Relaxed structures: Sn3Se2Te

Biaxial strain was applied to Sn3Se2Te in the (0001) plane. Positive strain is tensile. Indices refer to the conventional cell of the ordered crystal (P-3m1). On the cubic axes of the simpler crystal in which Se and Te aren't told apart, (0001) is of the type {111}. The atoms and the rest of the lattice relaxed, so that the only stress is the imposed one.

Sn3Se2Te (P-3m1), -1.5% biaxial strain in the (0001) plane, relaxed in PBEsol (GPAW):
{"group": "P-3m1", "cell": {"a": 4.214, "c": 10.64}, "sites": [["Se", "2d", "1/3", "2/3", 0.8406], ["Sn", "1a", 0, 0, 0], ["Sn", "2d", "1/3", "2/3", 0.319], ["Te", "1b", 0, 0, 0.5]]}

Sn3Se2Te (P-3m1), -0.75% biaxial strain in the (0001) plane, relaxed in PBEsol (GPAW):
{"group": "P-3m1", "cell": {"a": 4.246, "c": 10.553}, "sites": [["Se", "2d", "1/3", "2/3", 0.8406], ["Sn", "1a", 0, 0, 0], ["Sn", "2d", "1/3", "2/3", 0.3188], ["Te", "1b", 0, 0, 0.5]]}

Sn3Se2Te (P-3m1), +0.75% biaxial strain in the (0001) plane, relaxed in PBEsol (GPAW):
{"group": "P-3m1", "cell": {"a": 4.311, "c": 10.378}, "sites": [["Se", "2d", "1/3", "2/3", 0.8407], ["Sn", "1a", 0, 0, 0], ["Sn", "2d", "1/3", "2/3", 0.3183], ["Te", "1b", 0, 0, 0.5]]}

Sn3Se2Te (P-3m1), +1.5% biaxial strain in the (0001) plane, relaxed in PBEsol (GPAW):
{"group": "P-3m1", "cell": {"a": 4.343, "c": 10.29}, "sites": [["Se", "2d", "1/3", "2/3", 0.8408], ["Sn", "1a", 0, 0, 0], ["Sn", "2d", "1/3", "2/3", 0.318], ["Te", "1b", 0, 0, 0.5]]}

Sn3Se2Te (P-3m1), +1.5% biaxial strain in the (0001) plane, other dimensions held, relaxed in PBEsol (GPAW):
{"group": "P-3m1", "cell": {"a": 4.343, "c": 10.466}, "sites": [["Se", "2d", "1/3", "2/3", 0.8406], ["Sn", "1a", 0, 0, 0], ["Sn", "2d", "1/3", "2/3", 0.3184], ["Te", "1b", 0, 0, 0.5]]}
